Relaxed structures: TiNb4Mo5

Films of TiNb4Mo5 were cut with (110) or (101) faces. Each has the bulk's composition, and bare surfaces. Indices refer to the conventional cell of the ordered crystal (P4/mmm). On the cubic axes of the simpler crystal in which Ti and Nb aren't told apart, (110) is of the type {110} and (101) is of the type {510}. The in-plane lattice was held at the bulk's, and all atoms relaxed.

The (101) surface of TiNb4Mo5 (P4/mmm), 12.5 Å film, relaxed in r2SCAN:
40
Lattice="16.3243 0 0 0 3.2097 0 0 0 24.8756" pbc="T T F"
Nb 9.306 0 6.623
Mo 1.842 1.605 6.631
Mo 4.206 1.605 7.052
Nb 12.663 0 7.26
Ti 15.902 0 7.724
Mo 7.569 1.605 7.66
Mo 10.679 1.605 8.321
Nb 2.562 0 8.539
Nb 5.688 0 8.891
Mo 13.853 1.605 8.871
Nb 8.82 0 9.625
Mo 0.607 1.605 9.567
Nb 11.969 0 10.232
Mo 3.829 1.605 10.28
Ti 15.057 0 10.848
Mo 6.913 1.605 10.828
Nb 1.825 0 11.547
Mo 10.053 1.605 11.506
Nb 5.02 0 12.114
Mo 13.203 1.605 12.119
Nb 8.145 0 12.761
Mo 16.287 1.605 12.756
Nb 11.34 0 13.329
Mo 3.113 1.605 13.369
Ti 14.433 0 14.027
Mo 6.253 1.605 14.048
Nb 1.197 0 14.643
Mo 9.336 1.605 14.596
Nb 4.345 0 15.25
Mo 12.558 1.605 15.309
Nb 7.477 0 15.985
Mo 15.636 1.605 16.005
Nb 10.604 0 16.337
Mo 2.487 1.605 16.554
Ti 13.588 0 17.152
Mo 5.597 1.605 17.216
Nb 0.503 0 17.616
Mo 8.959 1.605 17.824
Mo 11.323 1.605 18.245
Nb 3.859 0 18.253

The (101) surface of TiNb4Mo5 (P4/mmm), 12.5 Å film, relaxed in PBEsol:
40
Lattice="16.1895 0 0 0 3.1849 0 0 0 24.8756" pbc="T T F"
Nb 9.226 0 6.662
Mo 1.795 1.592 6.685
Mo 4.174 1.592 7.096
Nb 12.546 0 7.294
Ti 15.749 0 7.749
Mo 7.493 1.592 7.7
Mo 10.586 1.592 8.354
Nb 2.527 0 8.571
Nb 5.634 0 8.921
Mo 13.737 1.592 8.909
Nb 8.742 0 9.641
Mo 0.587 1.592 9.594
Nb 11.863 0 10.245
Mo 3.79 1.592 10.297
Mo 6.849 1.592 10.845
Ti 14.925 0 10.865
Mo 9.967 1.592 11.515
Nb 1.805 0 11.555
Nb 4.976 0 12.122
Mo 13.097 1.592 12.121
Nb 8.08 0 12.754
Mo 16.149 1.592 12.755
Nb 11.251 0 13.321
Mo 3.09 1.592 13.361
Ti 14.321 0 14.011
Mo 6.208 1.592 14.031
Nb 1.193 0 14.63
Mo 9.266 1.592 14.578
Nb 4.315 0 15.235
Mo 12.47 1.592 15.282
Nb 7.423 0 15.955
Mo 15.509 1.592 15.966
Nb 10.53 0 16.305
Mo 2.471 1.592 16.522
Ti 13.497 0 17.127
Mo 5.563 1.592 17.176
Nb 0.51 0 17.582
Mo 8.882 1.592 17.779
Nb 3.831 0 18.214
Mo 11.261 1.592 18.191
